Relaxed structures from a DFT study of interstitial W in GaN (P63mc)

They can include metastable forms and reference structures, such as a clean host or a free molecule. Learned potentials proposed many of the starting structures, and made any amorphous part.

A periodic cell (Ga36N36W, charge +4), relaxed in r2SCAN:
73
Lattice="9.5516 0 0 4.7758 8.2719 0 0 0 10.3689" pbc="T T T"
Ga 3.214 1.812 0.029
Ga 6.354 1.812 0.029
Ga 4.784 4.539 0.012
Ga 7.97 4.541 0.005
Ga 11.149 4.542 0.002
W 9.558 0.515 0.968
N 7.953 4.604 1.949
N 11.156 4.601 1.949
N 6.281 7.442 1.891
N 9.554 7.37 1.939
N 12.829 7.441 1.882
N 3.212 1.856 1.971
N 6.345 1.857 1.971
N 4.779 4.592 1.95
N 9.556 1.851 2.159
Ga 4.778 0.927 2.622
Ga 3.202 3.687 2.615
Ga 6.355 3.689 2.615
Ga 7.981 6.443 2.579
Ga 11.123 6.439 2.581
Ga 9.553 3.799 2.666
Ga 4.777 6.363 2.66
Ga 1.824 0.927 2.819
Ga 7.732 0.926 2.818
N 3.201 3.671 4.546
N 6.363 3.673 4.547
N 7.95 6.458 4.506
N 11.164 6.457 4.507
N 4.782 0.93 4.558
N 9.556 3.692 4.588
N 4.781 6.429 4.57
N 1.605 0.924 4.678
N 7.957 0.925 4.677
Ga 7.928 4.616 5.148
Ga 11.186 4.614 5.148
Ga 3.23 1.868 5.244
Ga 6.331 1.87 5.245
Ga 9.557 1.868 5.238
Ga 4.781 4.581 5.211
Ga 6.371 7.32 5.216
Ga 12.743 7.321 5.217
Ga 9.557 7.365 5.161
N 7.914 4.603 7.078
N 11.191 4.6 7.078
N 9.553 7.344 7.108
N 3.203 1.83 7.179
N 6.35 1.833 7.18
N 4.777 4.569 7.159
N 6.371 7.306 7.16
N 12.737 7.307 7.161
N 9.553 1.845 7.294
Ga 9.552 3.843 7.619
Ga 1.673 0.847 7.697
Ga 7.882 0.849 7.698
Ga 7.99 6.406 7.73
Ga 11.118 6.405 7.73
Ga 4.778 0.893 7.798
Ga 3.187 3.669 7.792
Ga 6.366 3.671 7.793
Ga 4.778 6.39 7.767
Ga 9.562 2.001 9.443
N 9.558 3.812 9.592
N 4.784 0.886 9.746
N 3.179 3.636 9.745
N 6.388 3.637 9.746
N 8.047 6.346 9.682
N 11.072 6.348 9.683
N 1.597 0.821 9.787
N 7.971 0.822 9.785
N 4.783 6.421 9.753
Ga 6.512 7.164 10.234
Ga 12.606 7.167 10.233
Ga 9.559 7.336 10.365

A periodic cell (Ga36N36W, charge +4, atomic moments summing to 1.8 μB), relaxed in r2SCAN:
73
Lattice="9.5516 0 0 4.7758 8.2719 0 0 0 10.3689" pbc="T T T"
Ga 3.188 1.824 0.045
Ga 6.336 1.845 0.031
Ga 4.766 4.548 0.018
Ga 11.138 4.547 0.014
Ga 7.962 4.552 0.015
Ga 9.555 7.351 0.006
W 9.546 0.352 0.902
N 6.344 7.425 1.943
N 9.574 7.368 1.943
N 12.842 7.431 1.866
N 3.214 1.849 1.98
N 6.364 1.858 1.972
N 4.782 4.59 1.952
N 7.962 4.602 1.953
N 11.156 4.593 1.954
N 9.629 1.793 2.155
Ga 4.788 0.927 2.621
Ga 3.203 3.68 2.618
Ga 6.364 3.69 2.616
Ga 9.554 3.724 2.632
Ga 8.006 6.436 2.602
Ga 11.133 6.429 2.583
Ga 4.811 6.348 2.672
Ga 1.773 0.964 2.831
Ga 7.811 0.983 2.796
N 6.366 3.677 4.548
N 7.969 6.449 4.525
N 11.173 6.454 4.508
N 4.786 0.929 4.557
N 3.206 3.668 4.551
N 9.561 3.679 4.576
N 4.79 6.429 4.575
N 1.618 0.918 4.71
N 7.966 0.926 4.671
Ga 7.942 4.608 5.144
Ga 11.184 4.607 5.138
Ga 6.334 1.869 5.228
Ga 9.569 1.864 5.239
Ga 4.783 4.58 5.214
Ga 6.387 7.318 5.215
Ga 12.749 7.323 5.206
Ga 9.567 7.367 5.161
Ga 3.235 1.862 5.251
N 7.912 4.607 7.08
N 11.184 4.6 7.074
N 9.551 7.356 7.109
N 3.195 1.834 7.192
N 6.339 1.842 7.17
N 4.77 4.576 7.165
N 6.369 7.307 7.164
N 12.735 7.309 7.158
N 9.542 1.849 7.308
Ga 9.547 3.852 7.622
Ga 1.662 0.847 7.69
Ga 7.863 0.853 7.679
Ga 7.989 6.413 7.725
Ga 11.109 6.406 7.711
Ga 4.771 0.902 7.805
Ga 3.181 3.673 7.793
Ga 6.363 3.678 7.79
Ga 4.781 6.398 7.766
Ga 9.51 2.015 9.422
N 9.546 3.816 9.608
N 3.164 3.645 9.745
N 6.373 3.666 9.743
N 8.051 6.359 9.679
N 11.051 6.351 9.669
N 1.52 0.839 9.801
N 4.763 0.902 9.754
N 7.944 0.869 9.762
N 4.775 6.444 9.764
Ga 12.576 7.184 10.172
Ga 6.529 7.142 10.278

A periodic cell (Ga36N36W, charge +2), relaxed in r2SCAN:
73
Lattice="9.5516 0 0 4.7758 8.2719 0 0 0 10.3689" pbc="T T T"
Ga 6.376 1.844 -0.001
Ga 3.215 1.852 0.02
W 0.253 0.159 1.507
N 9.241 1.999 1.714
N 6.357 7.022 1.725
N 6.317 1.852 1.95
N 4.764 4.543 1.948
N 7.967 4.601 1.939
N 11.166 4.605 1.94
N 9.577 7.362 1.939
N 12.797 7.392 1.911
N 3.244 1.868 1.98
Ga 4.786 0.92 2.615
Ga 3.193 3.679 2.615
Ga 6.378 3.681 2.581
Ga 9.55 3.728 2.565
Ga 8.008 6.406 2.567
Ga 11.142 6.429 2.59
Ga 7.786 1.017 2.766
Ga 4.784 6.238 2.757
Ga 1.835 1.051 2.941
N 6.386 3.685 4.525
N 9.582 3.67 4.513
N 11.171 6.446 4.518
N 7.974 6.459 4.514
N 4.806 0.935 4.554
N 7.968 0.95 4.635
N 3.216 3.69 4.554
N 4.81 6.424 4.628
N 1.681 0.966 4.785
Ga 7.974 4.602 5.138
Ga 6.359 1.877 5.226
Ga 9.576 1.869 5.24
Ga 4.807 4.568 5.223
Ga 11.176 4.604 5.163
Ga 6.41 7.352 5.241
Ga 9.579 7.373 5.165
Ga 12.743 7.354 5.192
Ga 3.288 1.895 5.292
N 6.358 1.857 7.148
N 4.791 4.573 7.145
N 7.963 4.593 7.079
N 11.174 4.601 7.104
N 12.735 7.347 7.115
N 9.574 7.37 7.105
N 3.227 1.859 7.205
N 9.56 1.852 7.186
N 6.388 7.345 7.185
Ga 1.632 0.935 7.746
Ga 7.935 0.911 7.706
Ga 9.566 3.732 7.707
Ga 4.761 6.41 7.709
Ga 8.018 6.413 7.709
Ga 11.142 6.429 7.739
Ga 4.798 0.918 7.812
Ga 3.197 3.69 7.81
Ga 6.386 3.684 7.787
N 7.921 0.91 9.648
N 6.386 3.685 9.739
N 9.568 3.767 9.65
N 4.753 6.404 9.653
N 8.046 6.399 9.653
N 11.125 6.42 9.692
N 1.634 0.939 9.75
N 4.791 0.922 9.753
N 3.196 3.682 9.753
Ga 9.497 1.95 10.038
Ga 6.44 7.247 10.054
Ga 12.689 7.326 10.216
Ga 4.786 4.596 10.367
Ga 7.971 4.6 10.365
Ga 11.166 4.603 10.355
Ga 9.572 7.364 10.355

A periodic cell (Ga36N36W, charge +2, atomic moments summing to 1.8 μB), relaxed in r2SCAN:
73
Lattice="9.5516 0 0 4.7758 8.2719 0 0 0 10.3689" pbc="T T T"
Ga 6.369 1.843 0.018
Ga 3.204 1.865 0.031
Ga 4.761 4.577 0.029
Ga 7.931 4.614 0.016
Ga 11.146 4.595 0.002
Ga 9.524 7.375 0.015
W 5.021 8.122 0.782
N 9.594 1.816 1.942
N 11.156 4.588 1.942
N 12.778 7.328 1.931
N 3.21 1.842 1.976
N 6.382 1.833 1.956
N 4.787 4.574 1.974
N 7.962 4.6 1.955
N 9.553 7.352 1.954
N 6.321 7.391 2.241
Ga 4.794 0.923 2.607
Ga 7.931 0.937 2.642
Ga 3.195 3.672 2.61
Ga 6.375 3.662 2.606
Ga 9.565 3.695 2.597
Ga 7.955 6.441 2.622
Ga 11.136 6.413 2.594
Ga 1.695 0.986 2.773
Ga 4.776 6.315 2.77
N 4.789 0.936 4.545
N 6.367 3.667 4.546
N 9.56 3.675 4.53
N 11.154 6.436 4.527
N 7.97 0.92 4.564
N 3.193 3.678 4.55
N 7.96 6.44 4.58
N 1.607 0.947 4.681
N 4.766 6.417 4.676
Ga 7.956 4.583 5.145
Ga 9.566 7.373 5.145
Ga 6.375 1.841 5.207
Ga 3.224 1.862 5.227
Ga 9.54 1.86 5.21
Ga 4.781 4.557 5.226
Ga 11.157 4.594 5.164
Ga 6.372 7.356 5.23
Ga 12.716 7.362 5.207
N 7.946 4.563 7.082
N 11.15 4.589 7.111
N 9.568 7.381 7.08
N 6.373 1.834 7.165
N 3.206 1.852 7.164
N 9.529 1.856 7.157
N 4.773 4.566 7.163
N 12.704 7.362 7.152
N 6.368 7.348 7.264
Ga 8.05 6.379 7.631
Ga 1.592 0.992 7.728
Ga 9.545 3.709 7.719
Ga 4.707 6.395 7.725
Ga 11.107 6.42 7.715
Ga 4.782 0.919 7.787
Ga 7.958 0.918 7.786
Ga 3.178 3.678 7.801
Ga 6.37 3.671 7.787
N 8.11 6.35 9.588
N 4.781 0.922 9.743
N 1.587 1.056 9.71
N 3.172 3.685 9.748
N 6.369 3.682 9.743
N 9.526 3.809 9.667
N 4.636 6.383 9.705
N 11.009 6.386 9.663
Ga 6.558 7.253 9.712
N 8.008 0.888 9.78
Ga 9.544 2.094 10.263
Ga 12.498 7.238 10.251

A periodic cell (Ga36N36W), relaxed in r2SCAN:
73
Lattice="9.5516 0 0 4.7758 8.2719 0 0 0 10.3689" pbc="T T T"
Ga 3.169 1.824 0.046
Ga 7.97 4.598 0.01
Ga 11.142 4.599 0.012
Ga 9.555 7.345 0.008
Ga 6.403 1.823 0.058
Ga 4.784 4.623 0.051
W 4.804 8.27 1.64
N 9.639 2.038 1.677
N 12.578 7.211 1.713
N 6.551 7.268 1.657
N 3.215 1.849 2.012
N 6.373 1.836 2.022
N 4.783 4.581 2.015
N 7.962 4.589 1.963
N 11.142 4.593 1.962
N 9.551 7.349 1.959
Ga 4.784 0.908 2.612
Ga 3.18 3.683 2.606
Ga 6.377 3.675 2.617
Ga 9.554 3.687 2.567
Ga 7.965 6.426 2.557
Ga 11.12 6.417 2.575
Ga 1.724 1.028 2.876
Ga 7.84 0.955 2.885
Ga 4.73 6.289 2.877
N 9.547 3.668 4.53
N 7.942 6.444 4.519
N 11.143 6.437 4.535
N 4.776 0.928 4.563
N 3.189 3.677 4.559
N 6.358 3.672 4.569
N 7.892 0.949 4.775
N 1.645 0.968 4.764
N 4.757 6.367 4.768
Ga 9.54 1.861 5.244
Ga 7.95 4.597 5.163
Ga 11.147 4.591 5.17
Ga 6.372 7.349 5.22
Ga 9.544 7.362 5.166
Ga 3.247 1.879 5.282
Ga 6.305 1.874 5.295
Ga 4.773 4.526 5.286
Ga 12.704 7.343 5.259
N 7.936 4.579 7.101
N 11.16 4.579 7.108
N 6.377 7.338 7.149
N 9.548 7.372 7.104
N 3.227 1.86 7.196
N 6.331 1.854 7.215
N 9.544 1.852 7.169
N 4.774 4.545 7.201
N 12.712 7.339 7.181
Ga 1.616 0.928 7.71
Ga 9.547 3.714 7.729
Ga 4.772 6.402 7.73
Ga 7.989 6.41 7.719
Ga 11.102 6.409 7.738
Ga 7.938 0.924 7.755
Ga 4.774 0.909 7.853
Ga 3.177 3.676 7.852
Ga 6.371 3.675 7.852
N 1.642 0.938 9.626
N 9.555 3.755 9.646
N 8.035 6.389 9.636
N 7.95 0.931 9.684
N 4.785 6.398 9.653
N 11.084 6.397 9.653
N 4.787 0.921 9.798
N 3.192 3.677 9.796
N 6.372 3.671 9.797
Ga 6.453 7.318 10.129
Ga 9.585 1.923 10.15
Ga 12.673 7.298 10.176

A periodic cell (Ga36N36W, charge +6), relaxed in r2SCAN:
73
Lattice="9.5516 0 0 4.7758 8.2719 0 0 0 10.3689" pbc="T T T"
Ga 6.356 1.859 0.02
Ga 4.789 4.576 0.021
Ga 7.953 4.592 0.012
Ga 11.153 4.575 0.006
Ga 9.539 7.368 0.005
Ga 3.209 1.851 0.058
W 0.24 0.126 1.104
N 11.175 4.589 1.945
N 9.567 7.376 1.944
N 12.908 7.447 1.86
N 9.638 1.728 2.026
N 3.235 1.863 1.992
N 6.378 1.858 1.956
N 4.802 4.587 1.957
N 7.972 4.599 1.952
N 6.323 7.476 2.034
Ga 4.812 0.932 2.625
Ga 3.217 3.693 2.626
Ga 6.383 3.68 2.623
Ga 9.574 3.743 2.611
Ga 8.036 6.412 2.615
Ga 11.101 6.404 2.588
Ga 7.795 0.976 2.784
Ga 4.747 6.253 2.788
Ga 1.85 1.066 2.942
N 6.375 3.678 4.548
N 9.578 3.672 4.541
N 7.971 6.456 4.544
N 11.184 6.455 4.497
N 4.798 0.939 4.552
N 7.976 0.935 4.648
N 3.215 3.683 4.554
N 4.799 6.434 4.65
N 1.616 0.932 4.78
Ga 7.957 4.592 5.133
Ga 11.189 4.61 5.148
Ga 9.589 7.383 5.148
Ga 6.346 1.874 5.237
Ga 4.799 4.554 5.239
Ga 12.73 7.348 5.211
Ga 3.283 1.894 5.263
Ga 9.538 1.891 5.258
Ga 6.408 7.313 5.257
N 7.939 4.58 7.062
N 11.19 4.608 7.085
N 12.718 7.341 7.149
N 9.588 7.383 7.084
N 3.221 1.858 7.196
N 6.349 1.852 7.175
N 4.781 4.569 7.177
N 9.535 1.868 7.309
N 6.386 7.322 7.31
Ga 1.644 0.951 7.56
Ga 7.868 0.875 7.707
Ga 9.568 3.839 7.664
Ga 4.692 6.374 7.706
Ga 8.113 6.362 7.66
Ga 11.117 6.416 7.724
Ga 4.788 0.912 7.815
Ga 3.185 3.687 7.815
Ga 6.381 3.681 7.798
Ga 9.498 2.007 9.535
Ga 6.49 7.226 9.516
N 9.554 3.812 9.643
N 8.077 6.367 9.64
N 6.382 3.684 9.746
N 11.065 6.386 9.686
N 4.765 0.919 9.761
N 7.991 0.88 9.784
N 3.18 3.666 9.761
N 4.761 6.487 9.79
N 1.472 0.849 9.916
Ga 12.576 7.264 10.161

A periodic cell (Ga36N36W, charge +1, atomic moments summing to 0.9 μB), relaxed in r2SCAN:
73
Lattice="9.5516 0 0 4.7758 8.2719 0 0 0 10.3689" pbc="T T T"
Ga 3.219 1.856 0.014
Ga 4.793 4.625 0.05
Ga 7.966 4.596 0.011
Ga 11.144 4.594 0.013
Ga 9.559 7.351 0.006
Ga 6.396 1.833 0.052
W 14.176 8.208 1.545
N 12.562 7.049 1.65
N 9.826 1.937 1.8
N 6.547 7.516 1.804
N 3.307 1.897 1.958
N 6.381 1.854 2.017
N 4.803 4.589 2.011
N 7.959 4.595 1.964
N 11.126 4.561 1.959
N 9.534 7.352 1.956
Ga 4.807 0.911 2.614
Ga 3.191 3.697 2.603
Ga 6.375 3.683 2.641
Ga 9.552 3.669 2.585
Ga 7.953 6.439 2.581
Ga 11.076 6.38 2.573
Ga 1.813 1.051 2.721
Ga 7.789 0.965 2.933
Ga 4.639 6.26 2.896
N 9.537 3.665 4.535
N 7.938 6.432 4.528
N 11.14 6.439 4.532
N 1.612 0.935 4.609
N 4.774 0.925 4.561
N 3.185 3.674 4.554
N 6.357 3.676 4.587
N 7.892 0.95 4.795
N 4.742 6.375 4.762
Ga 3.212 1.857 5.232
Ga 9.556 1.855 5.229
Ga 7.95 4.594 5.191
Ga 11.141 4.585 5.165
Ga 6.369 7.35 5.203
Ga 9.534 7.36 5.166
Ga 6.296 1.879 5.305
Ga 4.767 4.528 5.288
Ga 12.695 7.343 5.283
N 7.944 4.585 7.132
N 11.147 4.571 7.103
N 6.379 7.351 7.137
N 9.534 7.368 7.103
N 9.555 1.843 7.161
N 3.211 1.854 7.157
N 6.34 1.854 7.223
N 4.777 4.562 7.206
N 12.715 7.339 7.215
Ga 1.619 0.928 7.721
Ga 9.547 3.697 7.748
Ga 4.796 6.413 7.749
Ga 7.976 6.419 7.742
Ga 11.084 6.398 7.713
Ga 4.771 0.91 7.826
Ga 7.948 0.936 7.769
Ga 3.176 3.677 7.823
Ga 6.368 3.679 7.853
N 1.662 0.953 9.644
N 11.054 6.377 9.629
N 7.968 0.935 9.732
N 9.552 3.728 9.684
N 4.828 6.426 9.697
N 8.015 6.403 9.681
N 4.803 0.916 9.771
N 3.199 3.701 9.77
N 6.374 3.675 9.797
Ga 12.64 7.257 10.086
Ga 9.628 1.921 10.198
Ga 6.487 7.369 10.196

A periodic cell (Ga36N36W, charge +3, atomic moments summing to 0.9 μB), relaxed in r2SCAN:
73
Lattice="9.5516 0 0 4.7758 8.2719 0 0 0 10.3689" pbc="T T T"
Ga 3.195 1.811 0.04
Ga 6.331 1.824 0.025
Ga 11.14 4.544 0.011
Ga 4.771 4.559 0.014
Ga 7.958 4.557 0.011
W 9.533 0.459 0.852
N 9.571 7.364 1.94
N 12.813 7.428 1.868
N 3.218 1.849 1.98
N 6.362 1.859 1.97
N 4.784 4.604 1.951
N 7.97 4.593 1.954
N 11.155 4.589 1.955
N 6.368 7.417 1.952
N 9.639 1.784 2.22
Ga 4.79 0.923 2.615
Ga 3.209 3.682 2.609
Ga 6.362 3.692 2.607
Ga 9.558 3.713 2.644
Ga 4.804 6.391 2.642
Ga 8.002 6.435 2.599
Ga 11.138 6.435 2.576
Ga 1.778 0.941 2.825
Ga 7.813 0.961 2.781
N 3.21 3.668 4.546
N 6.366 3.677 4.542
N 7.971 6.445 4.529
N 11.171 6.449 4.507
N 4.787 0.923 4.554
N 9.563 3.678 4.59
N 4.791 6.434 4.562
N 1.626 0.915 4.712
N 7.963 0.924 4.663
Ga 7.942 4.606 5.147
Ga 11.188 4.605 5.139
Ga 3.237 1.86 5.249
Ga 6.338 1.865 5.221
Ga 9.569 1.853 5.243
Ga 4.785 4.589 5.205
Ga 6.387 7.318 5.221
Ga 12.75 7.323 5.204
Ga 9.567 7.361 5.165
N 7.911 4.606 7.08
N 11.188 4.597 7.072
N 9.551 7.348 7.113
N 12.733 7.309 7.147
N 3.198 1.835 7.184
N 6.336 1.841 7.158
N 4.773 4.583 7.16
N 6.369 7.313 7.164
N 9.54 1.847 7.309
Ga 9.549 3.834 7.614
Ga 1.659 0.857 7.726
Ga 7.865 0.854 7.7
Ga 7.981 6.412 7.739
Ga 11.115 6.403 7.721
Ga 4.771 0.9 7.801
Ga 3.186 3.671 7.793
Ga 6.362 3.674 7.787
Ga 4.779 6.409 7.777
Ga 9.497 2.044 9.509
N 9.545 3.855 9.576
N 7.863 0.814 9.719
N 4.762 0.891 9.748
N 3.172 3.643 9.747
N 6.372 3.656 9.742
N 11.051 6.337 9.671
N 8.035 6.356 9.687
N 1.606 0.816 9.764
N 4.771 6.452 9.764
Ga 12.567 7.187 10.211
Ga 6.527 7.175 10.31
Ga 9.551 7.34 10.368

A periodic cell (Ga36N36W, charge +3, atomic moments summing to 2.8 μB), relaxed in r2SCAN:
73
Lattice="9.5516 0 0 4.7758 8.2719 0 0 0 10.3689" pbc="T T T"
Ga 3.206 1.846 0.04
Ga 6.358 1.844 0.04
Ga 7.968 4.55 0.022
Ga 11.144 4.549 0.021
Ga 4.781 4.57 0.024
Ga 9.557 7.358 0.009
W 9.552 0.232 0.822
N 6.345 7.405 1.941
N 9.555 7.366 1.945
N 12.766 7.405 1.933
N 3.198 1.85 1.98
N 6.361 1.851 1.979
N 4.779 4.591 1.958
N 7.96 4.599 1.957
N 11.15 4.599 1.957
N 9.561 1.794 2.16
Ga 4.779 0.928 2.616
Ga 3.194 3.682 2.614
Ga 6.363 3.683 2.615
Ga 9.555 3.68 2.609
Ga 7.986 6.434 2.598
Ga 11.123 6.434 2.597
Ga 4.779 6.357 2.67
Ga 1.696 0.992 2.781
Ga 7.866 0.995 2.78
N 7.962 6.445 4.527
N 11.155 6.445 4.526
N 4.782 0.927 4.554
N 3.203 3.676 4.551
N 6.361 3.676 4.552
N 9.558 3.671 4.572
N 4.783 6.432 4.578
N 1.613 0.921 4.686
N 7.953 0.922 4.684
Ga 7.947 4.601 5.139
Ga 11.17 4.6 5.141
Ga 3.227 1.861 5.227
Ga 6.337 1.861 5.227
Ga 9.559 1.853 5.239
Ga 4.782 4.587 5.215
Ga 6.381 7.328 5.206
Ga 12.736 7.328 5.205
Ga 9.558 7.367 5.161
N 7.923 4.6 7.079
N 11.181 4.597 7.08
N 9.553 7.361 7.109
N 3.209 1.844 7.171
N 6.346 1.845 7.171
N 4.777 4.59 7.17
N 6.374 7.313 7.159
N 12.733 7.312 7.158
N 9.553 1.845 7.312
Ga 9.551 3.826 7.635
Ga 1.678 0.859 7.702
Ga 7.877 0.859 7.7
Ga 7.993 6.409 7.712
Ga 11.113 6.408 7.711
Ga 4.778 0.909 7.805
Ga 3.187 3.678 7.791
Ga 6.367 3.679 7.791
Ga 4.778 6.416 7.777
Ga 9.558 2.004 9.505
N 9.554 3.811 9.616
N 1.621 0.87 9.745
N 7.943 0.864 9.741
N 3.184 3.673 9.744
N 6.379 3.671 9.745
N 8.072 6.347 9.665
N 11.042 6.348 9.665
N 4.782 0.909 9.755
N 4.78 6.47 9.777
Ga 6.577 7.179 10.246
Ga 12.54 7.174 10.241

A periodic cell (Ga36N36W, charge +5, atomic moments summing to 0.9 μB), relaxed in r2SCAN:
73
Lattice="9.5516 0 0 4.7758 8.2719 0 0 0 10.3689" pbc="T T T"
Ga 3.195 1.87 0.037
Ga 6.321 1.887 0.014
Ga 4.77 4.6 0.035
Ga 7.934 4.632 0.008
Ga 11.155 4.612 0.005
Ga 9.524 7.384 0.004
W 5.178 8.061 0.994
N 9.606 1.693 1.885
N 7.98 4.584 1.949
N 11.179 4.589 1.943
N 9.581 7.364 1.949
N 12.896 7.406 1.873
N 6.379 1.847 1.95
N 3.229 1.853 1.974
N 4.798 4.571 1.972
N 6.392 7.359 2.105
Ga 4.811 0.93 2.622
Ga 3.21 3.675 2.63
Ga 6.388 3.663 2.621
Ga 9.585 3.706 2.587
Ga 11.14 6.411 2.59
Ga 7.888 0.972 2.686
Ga 8.085 6.375 2.658
Ga 1.752 1.121 2.846
Ga 4.691 6.218 2.841
N 4.791 0.94 4.55
N 6.374 3.679 4.55
N 9.582 3.658 4.507
N 11.19 6.444 4.508
N 7.969 0.932 4.582
N 3.212 3.679 4.564
N 7.988 6.434 4.579
N 1.615 0.931 4.694
N 4.796 6.434 4.689
Ga 7.973 4.561 5.146
Ga 9.602 7.385 5.147
Ga 6.363 1.859 5.216
Ga 9.534 1.866 5.22
Ga 11.173 4.598 5.162
Ga 6.418 7.343 5.231
Ga 12.722 7.381 5.219
Ga 3.252 1.871 5.255
Ga 4.799 4.546 5.252
N 7.96 4.547 7.077
N 11.157 4.601 7.108
N 9.599 7.393 7.077
N 3.198 1.86 7.194
N 6.351 1.858 7.161
N 9.523 1.867 7.169
N 4.776 4.588 7.191
N 12.71 7.384 7.168
N 6.394 7.349 7.295
Ga 8.145 6.335 7.615
Ga 1.579 1.029 7.667
Ga 9.564 3.722 7.724
Ga 4.686 6.407 7.666
Ga 11.122 6.423 7.723
Ga 4.784 0.925 7.796
Ga 7.926 0.953 7.757
Ga 3.176 3.694 7.807
Ga 6.377 3.681 7.795
Ga 6.538 7.273 9.366
N 8.091 6.373 9.603
N 4.749 0.933 9.748
N 7.949 0.949 9.747
N 6.36 3.723 9.746
N 9.545 3.8 9.681
N 11.059 6.411 9.682
N 1.503 0.895 9.841
N 3.178 3.698 9.755
N 4.771 6.552 9.838
Ga 9.452 2.062 10.197
Ga 12.514 7.362 10.198

A periodic cell (Ga36N36W, charge +2, atomic moments summing to 1.8 μB), relaxed in r2SCAN:
73
Lattice="9.5516 0 0 4.7758 8.2719 0 0 0 10.3689" pbc="T T T"
Ga 6.32 1.877 0.012
Ga 9.515 1.864 0.025
Ga 7.904 4.619 0.012
N 11.097 4.426 1.736
N 12.866 7.477 1.736
N 3.165 1.805 1.946
W 11.185 6.416 1.895
N 6.387 7.381 1.941
N 9.469 7.392 1.856
N 6.331 1.849 1.964
N 9.524 1.855 1.971
N 4.742 4.609 1.954
N 7.924 4.612 1.964
Ga 3.16 3.617 2.501
Ga 4.816 6.477 2.496
Ga 1.557 0.937 2.584
Ga 4.755 0.933 2.603
Ga 7.932 0.954 2.585
Ga 6.336 3.688 2.588
Ga 9.507 3.684 2.584
Ga 7.934 6.435 2.599
Ga 12.23 5.815 3.918
N 4.732 0.941 4.543
N 1.538 0.953 4.527
N 7.904 0.964 4.543
N 6.319 3.706 4.533
N 9.491 3.71 4.542
N 3.083 3.792 4.533
N 4.626 6.465 4.527
N 7.918 6.464 4.538
Ga 3.132 1.85 5.168
Ga 6.312 1.88 5.188
Ga 9.503 1.872 5.166
Ga 4.781 4.594 5.227
Ga 7.898 4.627 5.185
Ga 6.332 7.397 5.166
N 11.144 6.438 5.326
Ga 9.475 7.398 5.26
Ga 10.955 4.465 5.484
Ga 12.758 7.591 5.485
N 3.128 1.868 7.101
N 6.311 1.874 7.126
N 9.502 1.864 7.104
N 4.726 4.619 7.138
N 7.896 4.619 7.123
N 6.311 7.38 7.099
N 9.441 7.412 7.214
N 11.075 4.53 7.361
N 12.755 7.441 7.361
Ga 11.079 6.468 7.663
Ga 1.535 0.948 7.759
Ga 4.718 0.972 7.77
Ga 7.911 1.04 7.824
Ga 3.182 3.658 7.805
Ga 6.318 3.701 7.791
Ga 9.422 3.655 7.823
Ga 4.788 6.437 7.802
Ga 7.881 6.45 7.769
N 1.546 0.947 9.717
N 4.738 0.979 9.71
N 7.916 1.021 9.73
N 3.196 3.666 9.725
N 6.328 3.7 9.735
N 9.448 3.67 9.73
N 4.793 6.428 9.722
N 7.894 6.437 9.709
N 11.101 6.465 9.745
Ga 11.094 4.528 10.14
Ga 12.777 7.438 10.137
Ga 9.447 7.415 10.215
Ga 3.144 1.843 10.363
Ga 4.752 4.61 10.365
Ga 6.345 7.386 10.357

A periodic cell (Ga36N36W, charge +2), relaxed in r2SCAN:
73
Lattice="9.5516 0 0 4.7758 8.2719 0 0 0 10.3689" pbc="T T T"
Ga 6.311 1.878 0.015
Ga 9.512 1.866 0.037
Ga 7.897 4.625 0.015
N 11.091 4.437 1.792
W 11.344 6.347 1.791
N 9.547 7.341 1.802
N 12.87 7.486 1.794
N 6.406 7.378 1.946
N 3.177 1.791 1.95
N 6.329 1.851 1.967
N 9.521 1.861 1.985
N 4.739 4.61 1.95
N 7.92 4.613 1.968
Ga 3.18 3.599 2.519
Ga 4.85 6.463 2.518
Ga 1.56 0.935 2.587
Ga 4.771 0.875 2.58
Ga 7.923 0.98 2.608
Ga 6.332 3.69 2.588
Ga 9.486 3.687 2.603
Ga 7.992 6.448 2.579
Ga 12.204 5.833 3.92
N 4.735 0.934 4.529
N 1.538 0.953 4.532
N 6.312 3.709 4.534
N 3.08 3.791 4.531
N 4.628 6.468 4.528
N 7.925 6.463 4.526
N 7.908 0.979 4.558
N 9.481 3.703 4.555
Ga 3.137 1.846 5.166
Ga 6.304 1.883 5.192
Ga 9.508 1.872 5.191
Ga 4.774 4.597 5.23
Ga 7.891 4.631 5.19
Ga 6.339 7.394 5.166
Ga 9.481 7.394 5.243
N 11.152 6.432 5.349
Ga 10.952 4.445 5.485
Ga 12.771 7.605 5.488
N 3.125 1.868 7.099
N 6.309 1.875 7.13
N 9.5 1.866 7.126
N 4.72 4.621 7.143
N 7.892 4.619 7.128
N 6.308 7.383 7.097
N 9.421 7.421 7.19
N 11.069 4.522 7.356
N 12.757 7.449 7.358
Ga 11.064 6.474 7.613
Ga 1.536 0.947 7.767
Ga 4.712 0.972 7.769
Ga 7.907 1.041 7.833
Ga 3.174 3.656 7.806
Ga 6.313 3.702 7.793
Ga 9.419 3.658 7.834
Ga 4.786 6.442 7.801
Ga 7.876 6.453 7.768
N 1.54 0.949 9.724
N 4.728 0.994 9.704
N 7.913 1.01 9.746
N 3.176 3.675 9.732
N 6.322 3.703 9.737
N 9.453 3.678 9.747
N 4.776 6.437 9.728
N 7.87 6.437 9.7
N 11.047 6.494 9.667
Ga 11.093 4.571 10.125
Ga 12.738 7.412 10.103
Ga 9.421 7.426 10.219
Ga 3.137 1.847 10.367
Ga 4.741 4.614 10.364
Ga 6.337 7.389 10.362
